Hexagonal DyFe6Si6 from first principles

The starting structure is that of LuFe6Ge6 (P6/mmm), with Lu replaced by Dy, and Ge replaced by Si.

VASP relaxed the atoms and the lattice in PBE, with PBE PAW potentials (Si, Fe_pv, Dy_3), a 520 eV cutoff, Gaussian smearing of 0.1 eV and 6×6×2 k-points along the computed cell's own vectors. The spins are collinear and spin–orbit coupling is left out, so no moment has an orbital part. An atom's moment is the part within a sphere round it, so the atoms' moments needn't add up to the cell's. In a test, such moments on V to Ni lay typically 0.2 to 0.4 μB from measured ordered moments. In a test, a search of spin orders like the one below ended with antiparallel spins for three in four known antiferromagnets, and with parallel ones for seven in eight ferromagnets.

Computing times, on virtual CPUs of a shared server
Method | k-points | Work | Runs | Total CPU time
PBE (VASP) | 6×6×2 | 1 cell of 26 atoms, relaxed | 7 | 4.1 h
A total includes any relaxation, mostly from another method's geometry, and further runs for band edges, spin states, other properties or references, whose cells and meshes can differ.

The 4f electrons of Dy are frozen in the core, as in Dy³⁺, so no computed moment includes theirs. By Hund's rules the free ion has 10 μB, from spin and orbit together, and a crystal's field can lower that. The PBE formation energy is against the pure elements, each relaxed by the same method, and has no fitted corrections. In a test on known compounds, such values lay typically 0.05 eV per atom from measured enthalpies, and over 0.18 in one case of ten. It doesn't show whether the crystal is stable against other compounds.

The crystal is hexagonal (P6/mmm). Its 26-atom cell in extended XYZ format, in Å:
26
Lattice="4.9289 0 0 -2.4645 4.2686 0 0 0 15.6451" pbc="T T T"
Si 0 0 2.742
Si 0 0 5.081
Si 2.464 1.423 3.911
Si 0 2.846 3.911
Si 2.464 1.423 0
Si 0 2.846 0
Si 0 0 10.564
Si 0 0 12.903
Si 2.464 1.423 11.734
Si 0 2.846 11.734
Si 2.464 1.423 7.823
Si 0 2.846 7.823
Fe -1.232 2.134 1.968
Fe 2.464 0 1.968
Fe 1.232 2.134 1.968
Fe -1.232 2.134 5.855
Fe 2.464 0 5.855
Fe 1.232 2.134 5.855
Fe -1.232 2.134 9.791
Fe 2.464 0 9.791
Fe 1.232 2.134 9.791
Fe -1.232 2.134 13.677
Fe 2.464 0 13.677
Fe 1.232 2.134 13.677
Dy 0 0 0
Dy 0 0 7.823

Spin moments in μB, without the 4f electrons of Dy, in the same order of atoms:
PBE: −0.04 −0.04 −0.04 −0.04 0.00 0.00 0.04 0.04 0.04 0.04 0.00 0.00 1.32 1.32 1.32 1.32 1.32 1.32 −1.32 −1.32 −1.32 −1.32 −1.32 −1.32 0.00 0.00

Net spin moment of the 26-atom cell, without the 4f electrons of Dy: PBE gives 0.00 μB
Formation energy: PBE gives −0.475 eV/atom
Volume: PBE gives 12.66 Å³ per atom

In PBE the state given has antiparallel spins that cancel, and no gap or one of under 0.1 eV. Its spins started with sizes of 3 μB on Fe. The cell was doubled to hold this order. The crystal was first relaxed from a start with parallel spins, and two other patterns of signs were then tried at that geometry. The lower lay 3 meV per atom of Fe below the first state, so it was relaxed in its turn and is the one given. The first had parallel spins, with a net moment of 14.03 μB for this cell. So small a difference leaves the true order open. The relaxation kept the symmetry of the atoms and their starting spins. Any distortions of under 0.02 Å were then averaged out.